Relaxed structures: Zr4VC5

Biaxial strain was applied to Zr4VC5 in the (0001) plane. Positive strain is tensile. Indices refer to the conventional cell of the ordered crystal (R-3m). The atoms and the rest of the lattice relaxed, so that the only stress is the imposed one.

Zr4VC5 (R-3m), -1.5% biaxial strain in the (0001) plane, relaxed in PBEsol (VASP):
{"group": "R-3m", "cell": {"a": 3.189, "c": 39.741}, "sites": [["C", "3a", 0, 0, 0], ["C", "6c", 0, 0, 0.1949], ["C", "6c", 0, 0, 0.4026], ["V", "3b", 0, 0, 0.5], ["Zr", "6c", 0, 0, 0.1038], ["Zr", "6c", 0, 0, 0.2987]]}

Zr4VC5 (R-3m), -0.75% biaxial strain in the (0001) plane, relaxed in PBEsol (VASP):
{"group": "R-3m", "cell": {"a": 3.213, "c": 39.557}, "sites": [["C", "3a", 0, 0, 0], ["C", "6c", 0, 0, 0.1949], ["C", "6c", 0, 0, 0.4026], ["V", "3b", 0, 0, 0.5], ["Zr", "6c", 0, 0, 0.1039], ["Zr", "6c", 0, 0, 0.2987]]}

Zr4VC5 (R-3m), +0.75% biaxial strain in the (0001) plane, relaxed in PBEsol (VASP):
{"group": "R-3m", "cell": {"a": 3.262, "c": 39.195}, "sites": [["C", "3a", 0, 0, 0], ["C", "6c", 0, 0, 0.195], ["C", "6c", 0, 0, 0.4026], ["V", "3b", 0, 0, 0.5], ["Zr", "6c", 0, 0, 0.104], ["Zr", "6c", 0, 0, 0.2986]]}

Zr4VC5 (R-3m), +1.5% biaxial strain in the (0001) plane, relaxed in PBEsol (VASP):
{"group": "R-3m", "cell": {"a": 3.286, "c": 39.013}, "sites": [["C", "3a", 0, 0, 0], ["C", "6c", 0, 0, 0.195], ["C", "6c", 0, 0, 0.4026], ["V", "3b", 0, 0, 0.5], ["Zr", "6c", 0, 0, 0.104], ["Zr", "6c", 0, 0, 0.2986]]}

Zr4VC5 (R-3m), +1.5% biaxial strain in the (0001) plane, other dimensions held, relaxed in PBEsol (VASP):
{"group": "R-3m", "cell": {"a": 3.286, "c": 39.376}, "sites": [["C", "3a", 0, 0, 0], ["C", "6c", 0, 0, 0.1951], ["C", "6c", 0, 0, 0.4026], ["V", "3b", 0, 0, 0.5], ["Zr", "6c", 0, 0, 0.104], ["Zr", "6c", 0, 0, 0.2986]]}
